Crystal record: K2MnSi2O6 (C2221)

The starting structure is that of K2ZnGe2O6 (C2221), with Zn replaced by Mn, and Ge replaced by Si.

VASP relaxed the atoms and the lattice in PBE+U, with PBE PAW potentials (O, Si, K_sv, Mn_pv), a 520 eV cutoff, Gaussian smearing of 0.05 eV, U = 3.9 eV on Mn d and 4×4×2 k-points along the computed cell's own vectors. r2SCAN was run once at that geometry, with no U, from the same starting spins. The spins are collinear and spin–orbit coupling is left out, so no moment has an orbital part. An atom's moment is the part within a sphere round it, so the atoms' moments needn't add up to the cell's. In a test, such moments on V to Ni lay typically 0.2 to 0.4 μB from measured ordered moments. In a test, a search of spin orders like the one below ended with antiparallel spins for three in four known antiferromagnets, and with parallel ones for seven in eight ferromagnets.

Computing times, on virtual CPUs of a shared Intel Xeon server
Method | k-points | Work | Runs | Total CPU time
PBE+U (VASP) | 4×4×2 | 1 cell of 22 atoms, relaxed | 3 | 37 min
r2SCAN (VASP) | 4×4×2 | 1 cell of 22 atoms, fixed geometry | 1 | 41 min
A total includes any relaxation, mostly from another method's geometry, and further runs for band edges, spin states, other properties or references, whose cells and meshes can differ.

The PBE+U formation energy is against the pure elements, each relaxed by the same method but with no U on Mn. It includes the fitted corrections of Wang et al. (2021) that the Materials Project uses: −0.687 eV for each O and −1.668 eV for each Mn. In a test on known compounds, such values lay typically 0.05 eV per atom from measured enthalpies, and over 0.18 in one case of ten. It doesn't show whether the crystal is stable against other compounds.

The crystal is orthorhombic, C2221 (No. 20), with a = 6.481 Å, b = 9.962 Å, c = 10.650 Å. These and the sites are of the conventional cell, and the computed one has 22 atoms.

Element | Site | Position | Spin moment in PBE+U (μB) | Spin moment in r2SCAN (μB)
O | 8c | 0.1985, 0.1734, 0.1609 | 0.03 | 0.04
O | 8c | 0.1497, 0.4209, 0.3776 | 0.03 | 0.04
O | 4a | 0.0106, 0, 0 | 0.00 | 0.00
O | 4b | 0, 0.0452, 3/4 | 0.00 | 0.00
Si | 8c | 0.1480, 0.0161, 0.1352 | 0.01 | 0.01
K | 8c | 0.0949, 0.6749, 0.0760 | 0.00 | 0.00
Mn | 4b | 0, 0.3054, 1/4 | 4.57 | 4.47

Net spin moment of the 22-atom cell: PBE+U gives 10.00 μB, r2SCAN gives 10.00 μB
Formation energy: PBE+U gives −2.773 eV/atom
Volume: PBE+U gives 15.63 Å³ per atom

In PBE+U the state given has parallel spins, and a gap at the computed k-points. Its spins started with sizes of 5 μB on Mn. The crystal was first relaxed from a start with parallel spins, and one other pattern of signs was then tried at that geometry. The first state is the one given. The other had antiparallel spins that cancel, and lay within 1 meV per atom of Mn of it, above or below. So small a difference leaves the true order open. The relaxation kept the symmetry of the atoms and their starting spins. Any distortions of under 0.02 Å were then averaged out.